Relaxed structures: TiPt2Se3Te3

In TiPt2Se3Te3, every Ti atom was replaced by V, Zr or Hf. Each began in the structure of TiPt2Se3Te3, and the atoms and the lattice relaxed within its symmetry.

VPt2Se3Te3 (P31m), spin-polarized, relaxed in rev-vdW-DF2 (VASP):
{"group": "P31m", "cell": {"a": 6.646, "c": 5.439}, "sites": [["Pt", "2b", "1/3", "2/3", 0.9961], ["Se", "3c", 0, 0.6713, 0.7487], ["Te", "3c", 0, 0.3268, 0.2672], ["V", "1a", 0, 0, 0.9602]]}

ZrPt2Se3Te3 (P31m), unstable to distortion according to a learned potential, relaxed in rev-vdW-DF2 (VASP):
{"group": "P31m", "cell": {"a": 6.559, "c": 6.451}, "sites": [["Pt", "2b", "1/3", "2/3", 0.0006], ["Se", "3c", 0, 0.6433, 0.7658], ["Te", "3c", 0, 0.3476, 0.2502], ["Zr", "1a", 0, 0, 0.951]]}

HfPt2Se3Te3 (P31m), unstable to distortion according to a learned potential, relaxed in rev-vdW-DF2 (VASP):
{"group": "P31m", "cell": {"a": 6.568, "c": 6.387}, "sites": [["Hf", "1a", 0, 0, 0.955], ["Pt", "2b", "1/3", "2/3", 0.9996], ["Se", "3c", 0, 0.6481, 0.7654], ["Te", "3c", 0, 0.3466, 0.2498]]}

ZrPt2Se3Te3 (P31m), held on the lattice of TiPt2Se3Te3, relaxed in r2SCAN+D3(BJ) (VASP):
{"group": "P31m", "cell": {"a": 6.544, "c": 6.012}, "sites": [["Pt", "2b", "1/3", "2/3", 0.0019], ["Se", "3c", 0, 0.6432, 0.7555], ["Te", "3c", 0, 0.3437, 0.261], ["Zr", "1a", 0, 0, 0.9467]]}

ZrPt2Se3Te3 (P31m), held on the lattice of TiPt2Se3Te3, relaxed in rev-vdW-DF2 (VASP):
{"group": "P31m", "cell": {"a": 6.635, "c": 5.662}, "sites": [["Pt", "2b", "1/3", "2/3", 0.005], ["Se", "3c", 0, 0.6434, 0.7434], ["Te", "3c", 0, 0.3339, 0.2743], ["Zr", "1a", 0, 0, 0.9369]]}
